Orthorhombic Pr3CoNi from first principles

The starting structure is that of Y3Co2 (Pnnm), with Y replaced by Pr, and the Co on one of its sites replaced by Ni.

Method
VASP relaxed the atoms and the lattice in PBE, with PBE PAW potentials (Co, Ni_pv, Pr_3), a 520 eV cutoff, Gaussian smearing of 0.1 eV and 3×2×7 k-points along the computed cell's own vectors. The spins are collinear and spin–orbit coupling is left out, so no moment has an orbital part. An atom's moment is the part within a sphere round it, so the atoms' moments needn't add up to the cell's.

Computing times, on virtual CPUs of a shared server
Method | k-points | Work | Runs | Total CPU time
PBE (VASP) | 3×2×7 | 1 cell of 20 atoms, relaxed | 5 | 10 h
A total includes any relaxation, mostly from another method's geometry, and further runs for band edges, spin states, other properties or references, whose cells and meshes can differ.

The 4f electrons of Pr are frozen in the core, as in Pr³⁺, so no computed moment includes theirs. By Hund's rules the free ion has 3.2 μB, from spin and orbit together, and a crystal's field can lower that. The PBE formation energy is against the pure elements, each relaxed by the same method, and has no fitted corrections. In a test on known compounds, such values lay typically 0.05 eV per atom from measured enthalpies, and over 0.18 in one case of ten. It doesn't show whether the crystal is stable against other compounds.

Results
Net spin moment of the 20-atom cell, without the 4f electrons of Pr: PBE gives 0.02 μB
Formation energy: PBE gives −0.130 eV/atom
Volume: PBE gives 25.17 Å³ per atom

In PBE the state given has no atom with a moment of 0.1 μB or more, and no gap or one of under 0.1 eV. Its spins started with sizes of 2.5 μB on Co and 1.5 μB on Ni. The crystal was first relaxed from a start with parallel spins, and two other patterns of signs were then tried at that geometry. Both ended with much the same moments as the first. An order that wasn't tried may lie lower. The relaxation kept the symmetry of the atoms and their starting spins. Any distortions of under 0.02 Å were then averaged out.

Structure
The crystal is orthorhombic (Pnnm). Its 20-atom cell in fractional coordinates:
a, b, c = 10.017, 12.815, 3.922 Å; α, β, γ = 90°, 90°, 90°
Co 0.6152 0.9704 0
Co 0.1152 0.5296 0.5
Co 0.8848 0.4704 0.5
Co 0.3848 0.0296 0
Ni 0.8703 0.2729 0.5
Ni 0.6297 0.7729 0
Ni 0.3703 0.2271 0
Ni 0.1297 0.7271 0.5
Pr 0.4306 0.8645 0.5
Pr 0.0694 0.3645 0
Pr 0.6237 0.6162 0.5
Pr 0.3763 0.3838 0.5
Pr 0.2966 0.6184 0
Pr 0.9306 0.6355 0
Pr 0.8763 0.1162 0
Pr 0.7034 0.3816 0
Pr 0.2034 0.1184 0.5
Pr 0.7966 0.8816 0.5
Pr 0.1237 0.8838 0
Pr 0.5694 0.1355 0.5

Spin moments in μB, without the 4f electrons of Pr, in the same order of atoms:
PBE: 0.00 0.00 0.00 0.00 0.00 0.00 0.00 0.00 0.00 0.00 0.00 0.00 0.00 0.00 0.00 0.00 0.00 0.00 0.00 0.00